Relaxed structures: ScNiSi3

Films of ScNiSi3 with (100) faces were cut to different thicknesses. Each has the bulk's composition, and bare surfaces. The in-plane lattice was held at the bulk's, and all atoms relaxed.

ScNiSi3 (Cmmm), relaxed in r2SCAN:
{"group": "Cmmm", "cell": {"a": 3.832, "b": 20.608, "c": 3.821}, "sites": [["Ni", "4j", 0, 0.3877, 0.5], ["Sc", "4i", 0, 0.1689, 0], ["Si", "4i", 0, 0.443, 0], ["Si", "4j", 0, 0.0572, 0.5], ["Si", "4j", 0, 0.2819, 0.5]]}

ScNiSi3 (Cmmm), relaxed in PBEsol:
{"group": "Cmmm", "cell": {"a": 3.821, "b": 20.576, "c": 3.785}, "sites": [["Ni", "4j", 0, 0.3873, 0.5], ["Sc", "4i", 0, 0.1695, 0], ["Si", "4i", 0, 0.443, 0], ["Si", "4j", 0, 0.0573, 0.5], ["Si", "4j", 0, 0.2818, 0.5]]}

ScNiSi3 (Cmmm), relaxed in r2SCAN+rVV10:
{"group": "Cmmm", "cell": {"a": 3.825, "b": 20.583, "c": 3.81}, "sites": [["Ni", "4j", 0, 0.3876, 0.5], ["Sc", "4i", 0, 0.169, 0], ["Si", "4i", 0, 0.443, 0], ["Si", "4j", 0, 0.0572, 0.5], ["Si", "4j", 0, 0.2819, 0.5]]}

The (100) surface of ScNiSi3 (Cmmm), 3.8 Å film, relaxed in r2SCAN:
20
Lattice="20.6058 0 0 0 3.8213 0 0 0 14.9101" pbc="T T F"
Ni 2.489 1.911 6.202
Ni 18.117 1.911 6.202
Si 4.77 1.911 6.35
Si 15.836 1.911 6.35
Si 1.177 0 6.362
Si 19.429 0 6.362
Si 9.104 1.911 6.863
Si 11.502 1.911 6.863
Sc 6.809 0 6.957
Sc 13.797 0 6.957
Sc 3.494 0 7.953
Sc 17.112 0 7.953
Si 1.199 1.911 8.047
Si 19.407 1.911 8.047
Si 9.126 0 8.548
Si 11.479 0 8.548
Si 5.533 1.911 8.56
Si 15.073 1.911 8.56
Ni 7.814 1.911 8.708
Ni 12.792 1.911 8.708

The (100) surface of ScNiSi3 (Cmmm), 3.8 Å film, relaxed in PBEsol:
20
Lattice="20.5762 0 0 0 3.7846 0 0 0 14.9101" pbc="T T F"
Ni 2.499 1.892 6.192
Ni 18.077 1.892 6.192
Si 1.178 0 6.346
Si 19.398 0 6.346
Si 4.777 1.892 6.344
Si 15.799 1.892 6.344
Si 9.085 1.892 6.864
Si 11.491 1.892 6.864
Sc 6.802 0 6.981
Sc 13.774 0 6.981
Sc 3.486 0 7.929
Sc 17.09 0 7.929
Si 1.203 1.892 8.046
Si 19.373 1.892 8.046
Si 9.11 0 8.564
Si 11.466 0 8.564
Si 5.511 1.892 8.566
Si 15.065 1.892 8.566
Ni 7.789 1.892 8.718
Ni 12.787 1.892 8.718

The (100) surface of ScNiSi3 (Cmmm), 3.8 Å film, relaxed in r2SCAN+rVV10:
20
Lattice="20.5835 0 0 0 3.8099 0 0 0 14.9101" pbc="T T F"
Ni 2.488 1.905 6.206
Ni 18.095 1.905 6.206
Si 4.767 1.905 6.348
Si 15.816 1.905 6.348
Si 1.176 0 6.359
Si 19.408 0 6.359
Si 9.094 1.905 6.86
Si 11.49 1.905 6.86
Sc 6.803 0 6.951
Sc 13.781 0 6.951
Sc 3.489 0 7.959
Sc 17.094 0 7.959
Si 1.198 1.905 8.05
Si 19.386 1.905 8.05
Si 9.116 0 8.551
Si 11.468 0 8.551
Si 5.525 1.905 8.562
Si 15.059 1.905 8.562
Ni 7.804 1.905 8.704
Ni 12.78 1.905 8.704

The (100) surface of ScNiSi3 (Cmmm), 5.7 Å film, relaxed in r2SCAN:
30
Lattice="20.6058 0 0 0 3.8213 0 0 0 16.8201" pbc="T T F"
Si 4.703 1.911 6.38
Si 9.11 1.911 6.445
Si 11.495 1.911 6.445
Si 15.903 1.911 6.38
Si 1.221 0 6.624
Sc 6.878 0 6.561
Sc 13.728 0 6.561
Si 19.384 0 6.624
Ni 2.441 1.911 6.616
Ni 18.165 1.911 6.616
Sc 3.652 0 8.41
Si 9.154 0 8.41
Si 11.452 0 8.41
Sc 16.953 0 8.41
Si 1.168 1.911 8.41
Si 5.802 1.911 8.41
Ni 7.987 1.911 8.41
Ni 12.619 1.911 8.41
Si 14.804 1.911 8.41
Si 19.438 1.911 8.41
Si 1.221 0 10.196
Si 19.384 0 10.196
Ni 2.441 1.911 10.204
Ni 18.165 1.911 10.204
Sc 6.878 0 10.259
Sc 13.728 0 10.259
Si 4.703 1.911 10.44
Si 9.11 1.911 10.375
Si 11.495 1.911 10.375
Si 15.903 1.911 10.44

The (100) surface of ScNiSi3 (Cmmm), 5.7 Å film, relaxed in PBEsol:
30
Lattice="20.5762 0 0 0 3.7846 0 0 0 16.8201" pbc="T T F"
Si 4.7 1.892 6.367
Si 9.092 1.892 6.449
Si 11.484 1.892 6.449
Si 15.876 1.892 6.367
Si 1.219 0 6.628
Sc 6.864 0 6.585
Sc 13.712 0 6.585
Si 19.357 0 6.628
Ni 2.45 1.892 6.62
Ni 18.126 1.892 6.62
Sc 3.644 0 8.41
Si 9.14 0 8.41
Si 11.436 0 8.41
Sc 16.932 0 8.41
Si 1.167 1.892 8.41
Si 5.783 1.892 8.41
Ni 7.966 1.892 8.41
Ni 12.61 1.892 8.41
Si 14.793 1.892 8.41
Si 19.409 1.892 8.41
Si 1.219 0 10.192
Sc 6.864 0 10.236
Sc 13.712 0 10.236
Si 19.357 0 10.192
Ni 2.45 1.892 10.2
Ni 18.126 1.892 10.2
Si 9.092 1.892 10.371
Si 11.484 1.892 10.371
Si 4.7 1.892 10.453
Si 15.876 1.892 10.453

The (100) surface of ScNiSi3 (Cmmm), 5.7 Å film, relaxed in r2SCAN+rVV10:
30
Lattice="20.5835 0 0 0 3.8099 0 0 0 16.8201" pbc="T T F"
Si 4.697 1.905 6.379
Si 9.1 1.905 6.445
Si 11.484 1.905 6.445
Si 15.887 1.905 6.379
Si 1.218 0 6.62
Sc 6.871 0 6.563
Sc 13.712 0 6.563
Si 19.365 0 6.62
Ni 2.439 1.905 6.616
Ni 18.144 1.905 6.616
Sc 3.644 0 8.41
Si 9.144 0 8.41
Si 11.44 0 8.41
Sc 16.939 0 8.41
Si 1.167 1.905 8.41
Si 5.793 1.905 8.41
Ni 7.976 1.905 8.41
Ni 12.608 1.905 8.41
Si 14.79 1.905 8.41
Si 19.416 1.905 8.41
Si 1.218 0 10.2
Si 19.365 0 10.2
Ni 2.439 1.905 10.204
Ni 18.144 1.905 10.204
Sc 6.871 0 10.257
Sc 13.712 0 10.257
Si 4.697 1.905 10.441
Si 9.1 1.905 10.376
Si 11.484 1.905 10.376
Si 15.887 1.905 10.441

The (100) surface of ScNiSi3 (Cmmm), 7.6 Å film, relaxed in r2SCAN:
40
Lattice="20.6058 0 0 0 3.8213 0 0 0 18.7302" pbc="T T F"
Si 1.199 0 6.445
Si 19.407 0 6.445
Si 4.749 1.911 6.361
Si 15.856 1.911 6.361
Ni 2.465 1.911 6.46
Ni 18.141 1.911 6.46
Sc 6.897 0 6.639
Sc 13.708 0 6.639
Si 9.085 1.911 6.575
Si 11.521 1.911 6.575
Si 1.166 1.911 8.218
Si 19.44 1.911 8.218
Sc 3.556 0 8.264
Sc 17.05 0 8.264
Si 9.141 0 8.356
Si 11.465 0 8.356
Si 5.813 1.911 8.416
Si 14.793 1.911 8.416
Ni 7.993 1.911 8.626
Ni 12.613 1.911 8.626
Ni 2.31 1.911 10.105
Ni 18.296 1.911 10.105
Si 4.49 1.911 10.314
Si 16.116 1.911 10.314
Si 1.162 0 10.374
Si 19.443 0 10.374
Sc 6.747 0 10.466
Sc 13.859 0 10.466
Si 9.137 1.911 10.512
Si 11.469 1.911 10.512
Sc 3.406 0 12.091
Sc 17.2 0 12.091
Si 1.218 1.911 12.155
Si 19.388 1.911 12.155
Si 9.104 0 12.286
Si 11.502 0 12.286
Ni 7.838 1.911 12.27
Ni 12.768 1.911 12.27
Si 5.554 1.911 12.369
Si 15.052 1.911 12.369

The (100) surface of ScNiSi3 (Cmmm), 7.6 Å film, relaxed in PBEsol:
40
Lattice="20.5762 0 0 0 3.7846 0 0 0 18.7302" pbc="T T F"
Si 4.748 1.892 6.351
Si 15.829 1.892 6.351
Si 1.204 0 6.467
Si 19.373 0 6.467
Ni 2.476 1.892 6.473
Ni 18.1 1.892 6.473
Si 9.07 1.892 6.584
Si 11.506 1.892 6.584
Sc 6.891 0 6.667
Sc 13.685 0 6.667
Si 1.167 1.892 8.236
Si 19.41 1.892 8.236
Sc 3.555 0 8.273
Sc 17.021 0 8.273
Si 9.126 0 8.385
Si 11.45 0 8.385
Si 5.795 1.892 8.413
Si 14.781 1.892 8.413
Ni 7.966 1.892 8.622
Ni 12.61 1.892 8.622
Ni 2.322 1.892 10.108
Ni 18.254 1.892 10.108
Si 1.162 0 10.345
Si 19.414 0 10.345
Si 4.493 1.892 10.317
Si 16.083 1.892 10.317
Sc 6.733 0 10.457
Sc 13.843 0 10.457
Si 9.121 1.892 10.495
Si 11.455 1.892 10.495
Sc 3.397 0 12.063
Sc 17.179 0 12.063
Si 1.218 1.892 12.146
Si 19.358 1.892 12.146
Si 9.084 0 12.263
Si 11.492 0 12.263
Ni 7.812 1.892 12.257
Ni 12.764 1.892 12.257
Si 5.541 1.892 12.38
Si 15.036 1.892 12.38

The (100) surface of ScNiSi3 (Cmmm), 7.6 Å film, relaxed in r2SCAN+rVV10:
40
Lattice="20.5835 0 0 0 3.8099 0 0 0 18.7302" pbc="T T F"
Si 1.199 0 6.446
Si 19.385 0 6.446
Si 4.744 1.905 6.36
Si 15.84 1.905 6.36
Ni 2.464 1.905 6.463
Ni 18.119 1.905 6.463
Sc 6.892 0 6.642
Sc 13.692 0 6.642
Si 9.076 1.905 6.577
Si 11.508 1.905 6.577
Si 1.165 1.905 8.222
Si 19.418 1.905 8.222
Sc 3.551 0 8.269
Sc 17.032 0 8.269
Si 9.13 0 8.363
Si 11.453 0 8.363
Si 5.804 1.905 8.415
Si 14.779 1.905 8.415
Ni 7.981 1.905 8.625
Ni 12.603 1.905 8.625
Ni 2.311 1.905 10.105
Ni 18.273 1.905 10.105
Si 4.487 1.905 10.315
Si 16.096 1.905 10.315
Si 1.162 0 10.368
Si 19.422 0 10.368
Sc 6.74 0 10.462
Sc 13.843 0 10.462
Si 9.127 1.905 10.508
Si 11.457 1.905 10.508
Sc 3.4 0 12.088
Sc 17.183 0 12.088
Si 1.216 1.905 12.153
Si 19.367 1.905 12.153
Si 9.093 0 12.284
Si 11.491 0 12.284
Ni 7.828 1.905 12.267
Ni 12.756 1.905 12.267
Si 5.548 1.905 12.37
Si 15.035 1.905 12.37
